Crystal record: TiMoCo5Pt (Pmm2)

TiMoCo5Pt was built from TiNbCo5Al (Pmm2; itself made from TiCo3 by substitution) by replacing Al by Pt, then replacing Nb by Mo.

The geometry is from r2SCAN (500 eV cutoff) under symmetry constraints. Values from the hybrid HSEsol, PBEsol and the machine-learned potential PET-OMat-S follow a separate relaxation.

Computing times, on virtual CPUs of a shared AMD EPYC server
Method | k-points | One run
r2SCAN | 10×10×5 | 3.1 min on 1 CPU
PBEsol | 10×10×5 | 1.9 min on 1 CPU
r2SCAN (second run) | 10×10×5 | 1.9 min on 1 CPU
HSEsol | 8×8×4 | 2.9 min on 4 CPUs
PET-OMat-S | n/a | under 1 s on 1 CPU
One run is the wall time to compute the 8-atom cell from scratch, at fixed geometry with those k-points, plus any analysis of its bands, orbitals and charges, which differs between methods.

The properties listed below are for a state with no moment on Co. HSEsol tends to make a metal's bands too wide and its moments too large, so a GGA is often nearer to measurement. HSEsol is HSE06's screened hybrid on PBEsol in place of PBE. The density of states is a broadened average over interpolated bands, and can be 20% or more from the value at the Fermi level itself.

The crystal is orthorhombic (Pmm2). Its primitive cell in JSON:
{"lattice_angstrom": [[3.6371, 0.0, 0.0], [0.0, 3.5792, 0.0], [0.0, 0.0, 7.2774]], "species": ["Pt", "Ti", "Co", "Co", "Co", "Co", "Co", "Mo"], "fractional": [[0.5, 0.0, 0.2522], [0.0, 0.0, 0.5124], [0.0, 0.5, 0.2423], [0.5, 0.5, 0.9919], [0.5, 0.0, 0.7541], [0.0, 0.5, 0.7538], [0.5, 0.5, 0.5088], [0.0, 0.0, 0.9845]]}

Property | r2SCAN | HSEsol | PBEsol | PET-OMat-S
Formation energy (eV/atom) | −0.092 | n/a | −0.275 | −0.241
Volume per atom (Å³) | 11.84 | 11.38 | 11.70 | 12.15
Bulk modulus (GPa) | 263 | n/a | 268 | 203
Density of states at E_F (states/eV per atom) | 0.83 | 0.50 | 0.91 | n/a
Shear modulus (GPa) | 151 | n/a | 153 | 123
Debye temperature from elasticity (K) | 535 | n/a | 538 | 484
Highest phonon at Γ (cm⁻¹) | n/a | n/a | 281 | 259

It has no band gap in r2SCAN, and the states at the Fermi level are mainly Co d. It has none in HSEsol either.

At 0 K, PBEsol finds no imaginary vibration at the zone centre.